Trigonal Hf8BN3O4 from first principles

Hf8BN3O4 was modelled from Hf2CO (R-3m; itself made from HfN by substitution) by replacing C by B, then replacing 75% of the B by N in an ordered pattern.

PBEsol: plane-wave DFT (VASP), gave the structure
MACE-MPA-0: machine-learned potential, relaxed for itself

Computing times, on virtual CPUs of a shared server
Method | k-points | One run
PBEsol (VASP) | 6×6×6 | 3.4 min on 2 CPUs
MACE-MPA-0 | n/a | under 1 s on 1 CPU
One run is the wall time to compute the 16-atom cell from scratch, at fixed geometry with those k-points, plus any analysis of its bands, orbitals and charges, which differs between methods.

A machine-learned potential finds that this structure, once disturbed, distorts and gains at least 24 meV per atom. The density of states is a broadened average over interpolated bands, and can be 20% or more from the value at the Fermi level itself.

data_Hf8BN3O4
_symmetry_space_group_name_H-M 'R-3m'
_symmetry_Int_Tables_number 166
_cell_length_a 6.418
_cell_length_b 6.418
_cell_length_c 15.708
_cell_angle_alpha 90
_cell_angle_beta 90
_cell_angle_gamma 120
loop_
_atom_site_label
_atom_site_fract_x
_atom_site_fract_y
_atom_site_fract_z
N1 0 0.5 0.5
B1 0 0 0.5
O1 0 0 0
O2 0 0.5 0
Hf1 0.1662 0.3323 0.089
Hf2 0 0 0.243

Property | PBEsol | MACE-MPA-0
Formation energy (eV/atom) | −2.086 | −2.038
Volume per atom (Å³) | 11.67 | 12.04
Bulk modulus (GPa) | n/a | 214
Density of states within 0.4 eV of E_F (states/eV per atom) | 0.33 | n/a

It has no band gap in PBEsol, and the states at the Fermi level are mainly Hf d.

At 0 K, MACE-MPA-0 finds it unstable, with imaginary vibration at the zone centre (down to 40i cm⁻¹).